Relaxed structures: LiBO2

One point defect at a time was put into LiBO2: O vacancy; O interstitial; H interstitial. The perfect cell has 32 atoms. Its lattice was held, and the atoms relaxed.

A neutral O vacancy in LiBO2 (I-42d), 32-atom cell, relaxed in PBEsol (VASP):
{"group": "C2", "cell": {"a": 8.384, "b": 8.384, "c": 7.761, "beta": 122.69}, "sites": [["B", "4c", 0.0555, 0.6859, 0.3913], ["B", "4c", 0.062, 0.4396, 0.8743], ["B", "4c", 0.0634, 0.1884, 0.374], ["B", "4c", 0.0646, 0.9361, 0.8718], ["Li", "4c", 0.1844, 0.9336, 0.6108], ["Li", "4c", 0.1865, 0.1856, 0.1215], ["Li", "4c", 0.1883, 0.6887, 0.1403], ["Li", "4c", 0.1886, 0.4374, 0.6264], ["O", "2a", 0, 0.0104, 0], ["O", "2a", 0, 0.5202, 0], ["O", "2b", 0, 0.2669, 0.5], ["O", "4c", 0.0753, 0.8153, 0.2676], ["O", "4c", 0.08, 0.3139, 0.2492], ["O", "4c", 0.0807, 0.5622, 0.7465], ["O", "4c", 0.0811, 0.0635, 0.7487], ["O", "4c", 0.2482, 0.6098, 0.5061], ["O", "4c", 0.2487, 0.3579, 0.9983]]}

A neutral O interstitial in LiBO2 (I-42d), 32-atom cell, relaxed in PBEsol (VASP):
33
Lattice="0 -5.9287 0 0 0 5.9287 -6.5313 -2.9643 -2.9643" pbc="T T T"
O -5.901 -2.772 -1.599
Li -4.847 -4.457 -1.488
B -4.991 -7.605 -1.226
O -5.697 -6.281 -1.136
O -2.452 -3.252 -1.09
O -0.827 -4.748 -0.245
O -4.209 -7.789 -0.023
Li -3.366 -5.979 0.035
B -0.052 -0.05 0.048
B -3.288 -3.009 0.114
O -4.107 -4.208 0.284
O -0.841 -1.272 0.255
O -5.762 -5.582 1.239
O -2.436 -2.697 1.265
Li -5.272 -7.425 1.422
B -4.925 -4.377 1.483
Li -1.458 -4.407 1.478
B -1.631 -1.479 1.477
O -2.312 -6.09 1.72
O -5.777 -3.227 1.794
O -4.005 -4.515 2.631
O -0.855 -1.772 2.708
O -4.304 -6.71 2.755
B -3.222 -5.717 2.815
Li -6.439 -5.956 2.999
Li -0.225 -5.978 3.048
Li -2.942 -3.069 2.995
B -0.015 -2.937 3.012
O -0.841 -4.146 3.309
O -3.91 -7.665 3.71
O -2.516 -5.627 4.139
B -1.667 -4.444 4.519
Li -1.775 -1.493 4.464

A neutral H interstitial in LiBO2 (I-42d), 32-atom cell, spin-polarized, relaxed in PBEsol (VASP):
33
Lattice="0 -5.9287 0 0 0 5.9287 -6.5313 -2.9643 -2.9643" pbc="T T T"
O -5.65 -2.712 -1.746
B -4.815 -7.444 -1.473
Li -4.806 -4.445 -1.462
O -5.532 -6.191 -1.15
O -4.008 -7.735 -0.279
O -0.742 -4.781 -0.289
B -6.447 -5.958 0.01
Li -3.231 -5.982 -0.02
Li -6.478 -2.984 0
B -3.201 -3.001 0.012
O -3.994 -4.22 0.284
O -0.745 -1.256 0.288
O -5.624 -5.695 1.215
H -0.744 -3.319 1.167
O -2.485 -2.677 1.265
Li -4.785 -7.476 1.474
B -4.819 -4.479 1.487
Li -1.739 -4.531 1.497
B -1.569 -1.517 1.498
O -2.392 -6.24 1.76
O -5.639 -3.279 1.757
O -4.008 -4.75 2.707
O -0.742 -1.78 2.711
Li -6.272 -5.957 2.926
B -3.197 -5.969 2.977
B -6.464 -3.004 2.97
Li -3.21 -2.99 3.01
O -4.022 -7.172 3.236
O -0.739 -4.204 3.236
O -2.376 -5.699 4.176
B -1.551 -4.486 4.452
Li -1.538 -1.528 4.473
O -2.366 -3.274 4.744
